Relaxed structures: Cu2Ge3O8

Films of Cu2Ge3O8 with (100) faces were cut to different thicknesses. Each has the bulk's composition, and bare surfaces. Indices refer to the conventional cell of the ordered crystal (C2/m). The in-plane lattice was held at the bulk's, and all atoms relaxed.

Cu2Ge3O8 (C2/m), spin-polarized, not the ground state, relaxed in PBEsol:
{"group": "C2/m", "cell": {"a": 9.761, "b": 5.636, "c": 4.988, "beta": 100.96}, "sites": [["Cu", "4i", 0.2193, 0.5, 0.0672], ["Ge", "2a", 0, 0, 0], ["Ge", "4h", 0, 0.2614, 0.5], ["O", "4i", 0.0971, 0, 0.3625], ["O", "4i", 0.1049, 0.5, 0.3886], ["O", "8j", 0.1179, 0.2275, 0.8671]]}

Cu2Ge3O8 (C2/m), spin-polarized, not the ground state, relaxed in r2SCAN:
{"group": "C2/m", "cell": {"a": 9.782, "b": 5.629, "c": 4.956, "beta": 101.07}, "sites": [["Cu", "4i", 0.2195, 0.5, 0.0681], ["Ge", "2a", 0, 0, 0], ["Ge", "4h", 0, 0.2616, 0.5], ["O", "4i", 0.0962, 0, 0.3629], ["O", "4i", 0.1045, 0.5, 0.3912], ["O", "8j", 0.1167, 0.227, 0.8674]]}

The (100) surface of Cu2Ge3O8 (C2/m), 4.8 Å film, spin-polarized, not the ground state, relaxed in HSE06:
13
Lattice="5.6273 0 0 0 4.9425 0 0 0 17.2047" pbc="T T F"
Cu 0 3.975 7.11
O 0 2.126 7.488
O 2.814 2.407 7.642
O 1.502 4.923 7.583
O 4.125 4.923 7.583
Ge 1.384 1.551 8.602
Ge 4.243 1.551 8.602
Ge 2.814 4.022 8.602
O 2.814 0.694 9.562
O 1.502 3.121 9.621
O 4.125 3.121 9.621
O 0 0.975 9.717
Cu 0 4.068 10.094

The (100) surface of Cu2Ge3O8 (C2/m), 4.8 Å film, spin-polarized, not the ground state, relaxed in PBEsol:
13
Lattice="5.6364 0 0 0 4.9879 0 0 0 17.2047" pbc="T T F"
Cu 0 4.012 7.14
O 0 2.171 7.494
O 1.525 4.963 7.549
O 4.111 4.963 7.549
O 2.818 2.425 7.622
Ge 1.395 1.565 8.602
Ge 4.242 1.565 8.602
Ge 2.818 4.059 8.602
O 2.818 0.705 9.583
O 0 0.959 9.711
O 1.525 3.154 9.656
O 4.111 3.154 9.656
Cu 0 4.105 10.065

The (100) surface of Cu2Ge3O8 (C2/m), 4.8 Å film, spin-polarized, not the ground state, relaxed in r2SCAN:
13
Lattice="5.6284 0 0 0 4.9566 0 0 0 17.2047" pbc="T T F"
Cu 0 3.975 7.137
O 0 2.129 7.483
O 2.814 2.415 7.637
O 1.505 4.939 7.573
O 4.123 4.939 7.573
Ge 1.383 1.555 8.602
Ge 4.245 1.555 8.602
Ge 2.814 4.033 8.602
O 2.814 0.695 9.568
O 1.505 3.127 9.631
O 4.123 3.127 9.631
O 0 0.981 9.722
Cu 0 4.092 10.067

The (100) surface of Cu2Ge3O8 (C2/m), 9.6 Å film, spin-polarized, not the ground state, relaxed in HSE06:
26
Lattice="5.6273 0 0 0 4.9425 0 0 0 21.9969" pbc="T T F"
Cu 0 3.989 7.156
O 0 2.159 7.539
O 1.515 4.938 7.549
O 4.112 4.938 7.549
O 2.814 2.406 7.679
Ge 2.814 4.043 8.527
Ge 1.365 1.529 8.642
Ge 4.263 1.529 8.642
O 2.814 0.687 9.551
O 0 0.867 9.655
O 1.53 3.156 9.697
O 4.097 3.156 9.697
Cu 0 3.937 10.728
Cu 2.814 3.186 11.269
O 2.814 1.314 12.342
O 1.284 3.967 12.3
O 4.344 3.967 12.3
O 0 1.493 12.446
Ge 1.449 0.652 13.354
Ge 4.178 0.652 13.354
Ge 0 3.08 13.47
O 0 4.717 14.317
O 1.299 2.185 14.448
O 4.329 2.185 14.448
O 2.814 0.021 14.458
Cu 2.814 3.134 14.841

The (100) surface of Cu2Ge3O8 (C2/m), 9.6 Å film, spin-polarized, not the ground state, relaxed in PBEsol:
26
Lattice="5.6364 0 0 0 4.9879 0 0 0 21.9969" pbc="T T F"
Cu 0 3.996 7.172
O 1.536 4.944 7.535
O 4.1 4.944 7.535
O 0 2.173 7.57
O 2.818 2.388 7.689
Ge 2.818 4.044 8.545
Ge 1.371 1.501 8.659
Ge 4.266 1.501 8.659
O 2.818 0.656 9.596
O 0 0.815 9.674
O 1.528 3.154 9.728
O 4.108 3.154 9.728
Cu 0 3.967 10.715
Cu 2.818 3.221 11.282
O 2.818 1.385 12.322
O 1.29 4.034 12.269
O 4.346 4.034 12.269
O 0 1.544 12.401
Ge 1.448 0.7 13.338
Ge 4.189 0.7 13.338
Ge 0 3.144 13.452
O 0 4.8 14.308
O 2.818 0.027 14.427
O 1.282 2.244 14.462
O 4.354 2.244 14.462
Cu 2.818 3.192 14.825

The (100) surface of Cu2Ge3O8 (C2/m), 9.6 Å film, spin-polarized, not the ground state, relaxed in r2SCAN:
26
Lattice="5.6284 0 0 0 4.9566 0 0 0 21.9969" pbc="T T F"
Cu 0 3.976 7.186
O 0 2.149 7.542
O 1.516 4.942 7.546
O 4.112 4.942 7.546
O 2.814 2.4 7.682
Ge 2.814 4.041 8.533
Ge 1.363 1.519 8.651
Ge 4.265 1.519 8.651
O 2.814 0.675 9.567
O 0 0.85 9.668
O 1.526 3.155 9.704
O 4.102 3.155 9.704
Cu 0 3.939 10.728
Cu 2.814 3.204 11.269
O 2.814 1.336 12.329
O 1.288 3.988 12.293
O 4.341 3.988 12.293
O 0 1.512 12.43
Ge 1.451 0.668 13.346
Ge 4.177 0.668 13.346
Ge 0 3.102 13.464
O 0 4.743 14.315
O 2.814 0.038 14.455
O 1.298 2.201 14.451
O 4.33 2.201 14.451
Cu 2.814 3.167 14.81

The (100) surface of Cu2Ge3O8 (C2/m), 14.4 Å film, spin-polarized, not the ground state, relaxed in HSE06:
39
Lattice="5.6273 0 0 0 4.9425 0 0 0 26.7892" pbc="T T F"
Cu 0 4.002 7.145
O 1.515 0.008 7.541
O 4.112 0.008 7.541
O 0 2.172 7.527
O 2.814 2.418 7.666
Ge 2.814 4.055 8.52
Ge 1.366 1.543 8.631
Ge 4.262 1.543 8.631
O 2.814 0.702 9.545
O 0 0.887 9.647
O 1.532 3.168 9.683
O 4.095 3.168 9.683
Cu 0 3.962 10.699
Cu 2.814 3.185 11.267
O 1.275 3.974 12.27
O 4.352 3.974 12.27
O 2.814 1.362 12.397
O 0 1.488 12.485
Ge 1.472 0.63 13.395
Ge 4.155 0.63 13.395
Ge 0 3.101 13.395
O 0 4.714 14.304
O 2.814 4.84 14.392
O 1.275 2.228 14.519
O 4.352 2.228 14.519
Cu 2.814 3.017 15.523
Cu 0 2.24 16.09
O 0 0.373 17.143
O 1.532 3.035 17.106
O 4.095 3.035 17.106
O 2.814 0.558 17.244
Ge 1.366 4.659 18.159
Ge 4.262 4.659 18.159
Ge 2.814 2.148 18.269
O 2.814 3.784 19.123
O 1.515 1.252 19.248
O 4.112 1.252 19.248
O 0 4.03 19.263
Cu 0 2.2 19.644

The (100) surface of Cu2Ge3O8 (C2/m), 14.4 Å film, spin-polarized, not the ground state, relaxed in PBEsol:
39
Lattice="5.6364 0 0 0 4.9879 0 0 0 26.7892" pbc="T T F"
Cu 0 3.98 7.179
O 1.535 4.933 7.544
O 4.102 4.933 7.544
O 0 2.155 7.571
O 2.818 2.376 7.693
Ge 2.818 4.033 8.548
Ge 1.37 1.488 8.662
Ge 4.266 1.488 8.662
O 2.818 0.646 9.605
O 0 0.816 9.689
O 1.53 3.141 9.731
O 4.106 3.141 9.731
Cu 0 3.958 10.699
Cu 2.818 3.194 11.281
O 1.284 4.008 12.261
O 4.352 4.008 12.261
O 2.818 1.396 12.398
O 0 1.503 12.469
Ge 1.472 0.636 13.395
Ge 4.164 0.636 13.395
Ge 0 3.13 13.395
O 0 4.756 14.32
O 2.818 4.863 14.391
O 1.284 2.251 14.528
O 4.352 2.251 14.528
Cu 2.818 3.065 15.508
Cu 0 2.301 16.09
O 0 0.455 17.1
O 1.53 3.118 17.058
O 4.106 3.118 17.058
O 2.818 0.625 17.184
Ge 1.37 4.771 18.128
Ge 4.266 4.771 18.128
Ge 2.818 2.226 18.241
O 2.818 3.883 19.096
O 1.535 1.326 19.245
O 4.102 1.326 19.245
O 0 4.104 19.218
Cu 0 2.279 19.61

The (100) surface of Cu2Ge3O8 (C2/m), 14.4 Å film, spin-polarized, not the ground state, relaxed in r2SCAN:
39
Lattice="5.6284 0 0 0 4.9566 0 0 0 26.7892" pbc="T T F"
Cu 0 3.979 7.183
O 0 2.152 7.535
O 1.516 4.945 7.545
O 4.112 4.945 7.545
O 2.814 2.403 7.676
Ge 2.814 4.044 8.532
Ge 1.364 1.524 8.645
Ge 4.264 1.524 8.645
O 2.814 0.68 9.567
O 0 0.862 9.667
O 1.529 3.158 9.697
O 4.1 3.158 9.697
Cu 0 3.953 10.706
Cu 2.814 3.193 11.27
O 1.28 3.984 12.269
O 4.348 3.984 12.269
O 2.814 1.373 12.395
O 0 1.493 12.478
Ge 1.474 0.632 13.395
Ge 4.155 0.632 13.395
Ge 0 3.11 13.395
O 0 4.727 14.312
O 2.814 4.846 14.395
O 1.28 2.236 14.52
O 4.348 2.236 14.52
Cu 2.814 3.027 15.519
Cu 0 2.267 16.083
O 0 0.401 17.122
O 1.529 3.062 17.092
O 4.1 3.062 17.092
O 2.814 0.583 17.222
Ge 1.364 4.696 18.144
Ge 4.264 4.696 18.144
Ge 2.814 2.176 18.257
O 2.814 3.817 19.113
O 1.516 1.275 19.244
O 4.112 1.275 19.244
O 0 4.068 19.254
Cu 0 2.24 19.607
